Magnetic moments of MnTi2O4 (Fd-3m)

The starting structure is Materials Project mp-561097.

Method
VASP relaxed the atoms and the lattice in PBE+U, with PBE PAW potentials (O, Ti_pv, Mn_pv), a 520 eV cutoff, Gaussian smearing of 0.05 eV, U = 3.9 eV on Mn d and 5×5×5 k-points along the computed cell's own vectors. r2SCAN was run once at that geometry, with no U, from the same starting spins. The spins are collinear and spin–orbit coupling is left out, so no moment has an orbital part. An atom's moment is the part within a sphere round it, so the atoms' moments needn't add up to the cell's. In a test, such moments on V to Ni lay typically 0.2 to 0.4 μB from measured ordered moments. In a test, a search of spin orders like the one below ended with antiparallel spins for three in four known antiferromagnets, and with parallel ones for seven in eight ferromagnets.

Computing times, on virtual CPUs of a shared Intel Xeon server
Method | k-points | Work | Runs | Total CPU time
PBE+U (VASP) | 5×5×5 | 1 cell of 14 atoms, relaxed | 6 | 70 min
r2SCAN (VASP) | 5×5×5 | 1 cell of 14 atoms, fixed geometry | 1 | 7.7 min
A total includes any relaxation, mostly from another method's geometry, and further runs for band edges, spin states, other properties or references, whose cells and meshes can differ.

In a metal, r2SCAN tends to overstate moments. The PBE+U formation energy is against the pure elements, each relaxed by the same method but with no U on Mn. It includes the fitted corrections of Wang et al. (2021) that the Materials Project uses: −0.687 eV for each O and −1.668 eV for each Mn. In a test on known compounds, such values lay typically 0.05 eV per atom from measured enthalpies, and over 0.18 in one case of ten. It doesn't show whether the crystal is stable against other compounds.

Structure
The crystal is cubic (Fd-3m). Its 14-atom cell in extended XYZ format, in Å:
14
Lattice="0 4.3257 4.3257 4.3257 0 4.3257 4.3257 4.3257 0" pbc="T T T"
O 3.147 5.505 5.505
O 7.667 7.667 7.667
O 7.667 5.31 5.31
O 5.505 3.147 5.505
O 5.505 5.505 3.147
O 5.31 5.31 7.667
O 3.147 3.147 3.147
O 5.31 7.667 5.31
Ti 1.081 3.244 3.244
Ti 3.244 3.244 1.081
Ti 1.081 1.081 1.081
Ti 3.244 1.081 3.244
Mn 6.488 6.488 6.488
Mn 4.326 4.326 4.326

Spin moments in μB, in the same order of atoms:
PBE+U: 0.01 0.01 0.01 0.01 0.01 0.01 0.01 0.01 −0.64 −0.64 −0.64 −0.64 4.50 4.50
r2SCAN: 0.02 0.02 0.02 0.02 0.02 0.02 0.02 0.02 0.35 0.35 0.35 0.35 4.39 4.39

Results
Net spin moment of the 14-atom cell: PBE+U gives 6.63 μB, r2SCAN gives 11.10 μB
Formation energy: PBE+U gives −2.926 eV/atom
Volume: PBE+U gives 11.56 Å³ per atom

In PBE+U the state given has antiparallel spins that don't cancel, and no gap or one of under 0.1 eV. Its spins started with sizes of 0.6 μB on Ti and 5 μB on Mn. The crystal was first relaxed from a start with parallel spins, and two other patterns of signs were then tried at that geometry. The first state is the one given. The nearest other had antiparallel spins that cancel, and lay 17 meV per atom of Mn or Ti above it. An order that wasn't tried may lie lower. The relaxation kept the symmetry of the atoms and their starting spins. Any distortions of under 0.02 Å were then averaged out. r2SCAN reached another spin state than PBE+U did.